Relaxed structures: Ag4CuAl5

In Ag4CuAl5, every Ag atom was replaced by Ni, Ru or Au. Each began in the structure of Ag4CuAl5, and the atoms and the lattice relaxed within its symmetry.

Ag4CuAl5 (P-6m2), relaxed in PBEsol (Quantum ESPRESSO):
{"group": "P-6m2", "cell": {"a": 2.901, "c": 21.411}, "sites": [["Ag", "2i", "2/3", "1/3", 0.1922], ["Ag", "2i", "2/3", "1/3", 0.3975], ["Al", "1b", 0, 0, 0.5], ["Al", "2g", 0, 0, 0.0893], ["Al", "2g", 0, 0, 0.295], ["Cu", "1e", "2/3", "1/3", 0]]}

Ru4CuAl5 (P-6m2), held on the lattice of Ag4CuAl5, relaxed in PBEsol (Quantum ESPRESSO):
{"group": "P-6m2", "cell": {"a": 2.902, "c": 21.414}, "sites": [["Al", "1b", 0, 0, 0.5], ["Al", "2g", 0, 0, 0.1136], ["Al", "2g", 0, 0, 0.3054], ["Cu", "1e", "2/3", "1/3", 0], ["Ru", "2i", "2/3", "1/3", 0.2083], ["Ru", "2i", "2/3", "1/3", 0.4028]]}
